Relaxed structures: Ga2AlInAs2BiSb

One point defect at a time was put into Ga2AlInAs2BiSb: Sb vacancy; Li interstitial. The perfect cell has 32 atoms. Its lattice was held, and the atoms relaxed.

A neutral Sb vacancy in Ga2AlInAs2BiSb (Pm), 32-atom cell, relaxed in PBEsol:
31
Lattice="0 6.9966 -4.9399 -8.5499 -0.0029 7.4058 8.5499 -0.0029 7.4058" pbc="T T T"
Sb -2.137 4.37 -1.182
Sb 2.097 4.385 -1.159
As 2.1 0.922 1.306
Ga -2.137 3.357 1.29
Ga 2.091 3.395 1.338
As -2.137 0.912 1.377
Bi 4.622 4.178 2.16
In -4.309 6.962 2.517
In 0.034 6.962 2.517
Bi -4.218 4.139 2.872
Bi -0.057 4.139 2.872
Al 2.138 0.129 3.679
Al -2.137 0.097 3.765
As 4.268 0.984 4.83
Ga 4.293 3.492 4.846
As -4.298 0.803 4.916
As 0.023 0.803 4.916
Ga -4.13 3.247 5.515
Ga -0.145 3.247 5.515
Sb 2.178 4.382 6.247
Ga -2.137 3.305 7.161
In 4.322 0.032 7.399
In 8.503 0.032 7.399
As -2.137 1.11 8.489
As 2.175 0.919 8.712
Ga 2.184 3.392 8.744
Bi -0.347 4.175 9.566
Al -2.137 1.035 10.956
Al 2.137 0.126 11.085
As 0.007 0.981 12.236
Ga -0.018 3.489 12.252

A neutral Li interstitial in Ga2AlInAs2BiSb (Pm), 32-atom cell, relaxed in PBEsol:
33
Lattice="0 6.9966 -4.9399 -8.5499 -0.0029 7.4058 8.5499 -0.0029 7.4058" pbc="T T T"
In 0 0.277 -0.014
Ga -2.144 3.345 1.108
Ga 2.144 3.345 1.108
As -2.181 0.905 1.283
As 2.181 0.905 1.283
Bi -4.268 4.242 2.414
Bi 0 4.21 2.405
Bi 4.268 4.242 2.414
Al -2.133 0.049 3.636
Al 2.133 0.049 3.636
As 0 0.835 4.745
As -4.263 0.838 4.753
As 4.263 0.838 4.753
Ga -4.276 3.311 4.913
Ga 0 3.306 4.915
Ga 4.276 3.311 4.913
Sb -6.415 4.313 6.078
Sb -2.138 4.284 6.101
Sb 2.138 4.284 6.101
Sb 6.415 4.313 6.078
In 0 0.032 7.269
In -4.303 0.074 7.289
In 4.303 0.074 7.289
Ga -2.143 3.327 8.544
Ga 2.143 3.327 8.544
As -2.151 0.842 8.663
As 2.151 0.842 8.663
Li 0 1.692 9.772
Bi 0 4.411 9.774
Al -2.175 0.008 11.055
Al 2.175 0.008 11.055
As 0 0.816 12.179
Ga 0 3.347 12.269
